Computed properties of Ti2Ni2GeSi (P4mm)

This crystal was built from Nb2Ni2GeSi (P4mm) by replacing Nb by Ti.

How was it computed?
We optimised the atoms and lattice with plane-wave r2SCAN in our DFT code, keeping the symmetry. For comparison we relaxed it with PBEsol (our DFT code).

Computing times, on virtual CPUs of a shared AMD EPYC server
Method | k-points | One run
r2SCAN (our DFT code) | 11×11×6 | 71 s on 1 CPU
PBEsol (our DFT code) | 11×11×6 | 42 s on 1 CPU
r2SCAN+rVV10 (our DFT code) | 11×11×6 | 59 s on 1 CPU
r2SCAN-L (VASP) | 11×11×6 | not given
HSE06 (our DFT code) | 9×9×5 | 66 s on 4 CPUs
PBEsol+DMFT (w2dynamics) | 14×14×8 | not given
One run is the wall time to compute the 6-atom cell from scratch, at fixed geometry with those k-points, plus any analysis of its bands, orbitals and charges, which differs between methods. DMFT's k-points and times are for primitive cells, which can have fewer atoms, and one run covers its bands and all the iterations of its loop.

The properties listed below are for a state with no moment on Ni. The plasma energy is the unscreened one, from the bands' slopes on the Fermi surface, which was sampled on a fine grid of its own, and not on the k-mesh. It is not the plasmon's energy, which is shifted by transitions between bands. Among metals that have been measured, Drude fits to optical data mostly come within 10% of such values for simple and noble metals. They are up to about 40% lower for transition metals and their compounds, and lower still for strongly correlated ones. The mean over directions is a root mean square. The product ρλ of resistivity and mean free path follows from the Fermi surface alone, which was sampled on a fine grid of its own, and not on the k-mesh. It assumes one mean free path λ for all electrons, and gives neither ρ nor λ by itself. The smaller it is, the less resistivity a thin film's or wire's surfaces add. As a guide to real films it is rough: among metals that have been measured, fits to resistivity against thickness match it for some, and are larger for most, at times tenfold. The mean over directions is a harmonic one.

Where are the atoms?
Tetragonal, P4mm (No. 99), with a = 3.622 Å, c = 6.204 Å
Si 1b (1/2, 1/2, 0.890)
Ni 2c (0, 1/2, 0.652)
Ge 1a (0, 0, 0.394)
Ti 1a (0, 0, 0.975), 1b (1/2, 1/2, 0.310)

What does the calculation predict?
Property | Method and value
Formation energy (eV/atom) | r2SCAN gives −0.724, PBEsol gives −0.767
Volume per atom (Å³) | r2SCAN gives 13.57, PBEsol gives 13.36
Drude plasma energy (mean over directions), in eV | r2SCAN gives 2.14, PBEsol gives 2.12
Resistivity times mean free path, ρλ (mean over directions), in 10⁻¹⁶ Ω m² | r2SCAN gives 27.8, PBEsol gives 27.2

It has no band gap in r2SCAN, and the states at the Fermi level are mainly Ni d and Ti d. It has none in HSE06 either. Dynamical mean-field theory (PBEsol+DMFT in w2dynamics; U = 8.5 eV and J = 0.93 eV on Ni d; U = 3.7 eV and J = 0.57 eV on Ti d) describes the paramagnet at 600 K. Such results depend on U and J. The paramagnet is a Fermi liquid. It has a mass enhancement of 1.3 and no large unscreened d moment.

What is known of its stability?
At 0 K, r2SCAN finds no imaginary vibration in a supercell of 192 atoms.